Computed properties of FeMnLiNi (Pmmm)

FeMnLiNi was built from FePtPdNi (Pmmm; itself made from Ni3Fe by substitution) by replacing Pt by Mn, then replacing Pd by Li.

PBE: plane-wave DFT (VASP), gave the structure

Computing times, on virtual CPUs of a shared server
Method | k-points | One run
PBE (VASP) | 10×10×10 | 2.6 min on 6 CPUs
One run is the wall time to compute the 4-atom cell from scratch, at fixed geometry with those k-points, plus any analysis of its bands, orbitals and charges, which differs between methods.

The cell's proportions changed by 27% as it relaxed. The density of states is a broadened average over interpolated bands, and can be 20% or more from the value at the Fermi level itself. The formation energy's elemental references include antiferromagnetic fcc Mn. The Fermi velocity is from interpolated bands, which at times puts it 10 to 20% too low. Bulk FeMnLiNi was computed with parallel spins. At its relaxed geometry under PBE, one antiparallel start ends about 60 meV per magnetic atom higher, and no other order was tried.

Property | PBE
Formation energy (eV/atom) | 0.175
Spin moment per atom (μB) | 1.75
Volume per atom (Å³) | 12.17
Density of states at E_F (states/eV per atom) | 0.77
Mean Fermi velocity (10⁵ m/s) | 2.9

It has no band gap in PBE, and the states at the Fermi level are mainly Fe d and Ni d. The machine-learned potential MACE-MPA-0 has no result, as it relaxes the crystal to another structure.

In PBE it is unstable against its elements.

data_FeMnLiNi
_symmetry_space_group_name_H-M 'Pmmm'
_symmetry_Int_Tables_number 47
_cell_length_a 3.036
_cell_length_b 3.974
_cell_length_c 4.035
_cell_angle_alpha 90
_cell_angle_beta 90
_cell_angle_gamma 90
loop_
_atom_site_label
_atom_site_fract_x
_atom_site_fract_y
_atom_site_fract_z
Fe1 0 0 0
Ni1 0.5 0.5 0
Li1 0.5 0 0.5
Mn1 0 0.5 0.5